Relaxed structures: TiCoAl5

In TiCoAl5, every Co atom was replaced by Rh or Ir. Each began in the structure of TiCoAl5, and the atoms and the lattice relaxed within its symmetry.

TiCoAl5 (P4/mmm), relaxed in mBEEF (VASP):
{"group": "P4/mmm", "cell": {"a": 4.011, "c": 6.478}, "sites": [["Al", "1c", 0.5, 0.5, 0], ["Al", "4i", 0, 0.5, 0.2994], ["Co", "1b", 0, 0, 0.5], ["Ti", "1a", 0, 0, 0]]}

TiCoAl5 (P4/mmm), relaxed in HISS (our DFT code):
{"group": "P4/mmm", "cell": {"a": 4.0, "c": 6.464}, "sites": [["Al", "1c", 0.5, 0.5, 0], ["Al", "4i", 0, 0.5, 0.3008], ["Co", "1b", 0, 0, 0.5], ["Ti", "1a", 0, 0, 0]]}

TiRhAl5 (P4/mmm), relaxed in mBEEF (VASP):
{"group": "P4/mmm", "cell": {"a": 4.1, "c": 6.577}, "sites": [["Al", "1c", 0.5, 0.5, 0], ["Al", "4i", 0, 0.5, 0.2889], ["Rh", "1b", 0, 0, 0.5], ["Ti", "1a", 0, 0, 0]]}

TiRhAl5 (P4/mmm), relaxed in HISS (our DFT code):
{"group": "P4/mmm", "cell": {"a": 4.098, "c": 6.574}, "sites": [["Al", "1c", 0.5, 0.5, 0], ["Al", "4i", 0, 0.5, 0.2903], ["Rh", "1b", 0, 0, 0.5], ["Ti", "1a", 0, 0, 0]]}

TiIrAl5 (P4/mmm), relaxed in mBEEF (VASP):
{"group": "P4/mmm", "cell": {"a": 4.12, "c": 6.573}, "sites": [["Al", "1c", 0.5, 0.5, 0], ["Al", "4i", 0, 0.5, 0.2895], ["Ir", "1b", 0, 0, 0.5], ["Ti", "1a", 0, 0, 0]]}
